Orthorhombic V5FeO9F3 from first principles

The starting structure is that of V2O3F (Amm2), with the V on one of its sites replaced by Fe.

Method
VASP relaxed the atoms and the lattice in PBE+U, with PBE PAW potentials (O, F, V_pv, Fe_pv), a 520 eV cutoff, Gaussian smearing of 0.05 eV, U = 3.25 eV on V d, U = 5.3 eV on Fe d and 3×5×5 k-points along the computed cell's own vectors. r2SCAN was run once at that geometry, with no U, from the same starting spins. The spins are collinear and spin–orbit coupling is left out, so no moment has an orbital part. An atom's moment is the part within a sphere round it, so the atoms' moments needn't add up to the cell's. In a test, such moments on V to Ni lay typically 0.2 to 0.4 μB from measured ordered moments. In a test, a search of spin orders like the one below ended with antiparallel spins for three in four known antiferromagnets, and with parallel ones for seven in eight ferromagnets.

Computing times, on virtual CPUs of a shared Intel Xeon server
Method | k-points | Work | Runs | Total CPU time
PBE+U (VASP) | 3×5×5 | 1 cell of 18 atoms, relaxed | 7 | 4.1 h
r2SCAN (VASP) | 3×5×5 | 1 cell of 18 atoms, fixed geometry | 1 | 74 min
A total includes any relaxation, mostly from another method's geometry, and further runs for band edges, spin states, other properties or references, whose cells and meshes can differ.

In a metal, r2SCAN tends to overstate moments. The PBE+U formation energy is against the pure elements, each relaxed by the same method but with no U on V or Fe. It includes the fitted corrections of Wang et al. (2021) that the Materials Project uses: −0.687 eV for each O, −0.462 eV for each F, −1.700 eV for each V and −2.256 eV for each Fe. In a test on known compounds, such values lay typically 0.05 eV per atom from measured enthalpies, and over 0.18 in one case of ten. It doesn't show whether the crystal is stable against other compounds.

Results
Net spin moment of the 18-atom cell: PBE+U gives 12.00 μB, r2SCAN gives 12.00 μB
Formation energy: PBE+U gives −2.512 eV/atom
Volume: PBE+U gives 11.10 Å³ per atom

In PBE+U the state given has parallel spins, and no gap or one of under 0.1 eV. Its spins started with sizes of 3 μB on V and 5 μB on Fe. The crystal was first relaxed from a start with parallel spins, and two other patterns of signs were then tried at that geometry. The first state is the one given. The nearest other had antiparallel spins that don't cancel, with a net moment of 2.00 μB for this cell, and lay 3 meV per atom of Fe or V above it. So small a difference leaves the true order open. The relaxation kept the symmetry of the atoms and their starting spins. Any distortions of under 0.02 Å were then averaged out.

Structure
The crystal is orthorhombic, Amm2 (No. 38), with a = 9.096 Å, b = 6.378 Å, c = 6.886 Å. These and the sites are of the conventional cell, and the computed one has 18 atoms.

Element | Site | Position | Spin moment in PBE+U (μB) | Spin moment in r2SCAN (μB)
O | 4c | 0.1675, 0, 0.8012 | −0.08 | −0.09
O | 8f | 0.3287, 0.1981, 0.4947 | 0.00 | 0.03
O | 4d | 0, 0.3076, 0.0029 | −0.06 | −0.08
O | 2b | 1/2, 0, 0.1805 | 0.04 | 0.09
F | 2b | 1/2, 0, 0.7991 | 0.02 | 0.04
F | 4c | 0.1665, 0, 0.1960 | 0.00 | 0.01
V | 4c | 0.3362, 0, 0.0014 | 1.63 | 1.59
V | 2a | 0, 0, 0.9919 | 1.87 | 1.79
V | 4c | 0.1665, 0, 0.5418 | 1.16 | 1.22
Fe | 2b | 1/2, 0, 0.4630 | 4.31 | 4.11